Relaxed structures: PbGe5

Biaxial strain was applied to PbGe5 in the (001) plane. Positive strain is tensile. The atoms and the rest of the lattice relaxed, so that the only stress is the imposed one.

PbGe5 (P21), -2% biaxial strain in the (001) plane, relaxed in PBEsol (Quantum ESPRESSO):
{"group": "P2_1", "cell": {"a": 5.926, "b": 5.953, "c": 7.503, "beta": 90.79}, "sites": [["Ge", "2a", 0.0966, 0.6251, 0.861], ["Ge", "2a", 0.1177, 0.3288, 0.6251], ["Ge", "2a", 0.1515, 0.9092, 0.6242], ["Ge", "2a", 0.3172, 0.1394, 0.1293], ["Ge", "2a", 0.442, 0.3181, 0.4126], ["Pb", "2a", 0.3883, 0.6794, 0.1579]]}

PbGe5 (P21), -1% biaxial strain in the (001) plane, relaxed in PBEsol (Quantum ESPRESSO):
{"group": "P2_1", "cell": {"a": 5.987, "b": 6.014, "c": 7.447, "beta": 90.72}, "sites": [["Ge", "2a", 0.0946, 0.6246, 0.8609], ["Ge", "2a", 0.1187, 0.3268, 0.625], ["Ge", "2a", 0.1528, 0.9087, 0.6236], ["Ge", "2a", 0.3167, 0.1364, 0.1293], ["Ge", "2a", 0.4411, 0.323, 0.4103], ["Pb", "2a", 0.3874, 0.6804, 0.1568]]}

PbGe5 (P21), +1% biaxial strain in the (001) plane, relaxed in PBEsol (Quantum ESPRESSO):
{"group": "P2_1", "cell": {"a": 6.108, "b": 6.135, "c": 7.322, "beta": 90.61}, "sites": [["Ge", "2a", 0.0908, 0.6233, 0.8611], ["Ge", "2a", 0.1202, 0.3231, 0.6251], ["Ge", "2a", 0.1553, 0.908, 0.6229], ["Ge", "2a", 0.3152, 0.1311, 0.1285], ["Ge", "2a", 0.4393, 0.331, 0.4059], ["Pb", "2a", 0.3863, 0.6835, 0.1558]]}

PbGe5 (P21), +2% biaxial strain in the (001) plane, relaxed in PBEsol (Quantum ESPRESSO):
{"group": "P2_1", "cell": {"a": 6.168, "b": 6.196, "c": 7.253, "beta": 90.45}, "sites": [["Ge", "2a", 0.0893, 0.6222, 0.8618], ["Ge", "2a", 0.121, 0.3211, 0.6252], ["Ge", "2a", 0.1562, 0.907, 0.6228], ["Ge", "2a", 0.3145, 0.1301, 0.1261], ["Ge", "2a", 0.4385, 0.3333, 0.403], ["Pb", "2a", 0.3842, 0.6863, 0.1571]]}

PbGe5 (P21), +2% biaxial strain in the (001) plane, other dimensions held, relaxed in PBEsol (Quantum ESPRESSO):
{"group": "P2_1", "cell": {"a": 6.168, "b": 6.196, "c": 7.393, "beta": 90.65}, "sites": [["Ge", "2a", 0.0907, 0.6235, 0.8574], ["Ge", "2a", 0.1214, 0.323, 0.6228], ["Ge", "2a", 0.1569, 0.908, 0.6213], ["Ge", "2a", 0.3141, 0.1289, 0.1313], ["Ge", "2a", 0.438, 0.3342, 0.4035], ["Pb", "2a", 0.3872, 0.6824, 0.1507]]}
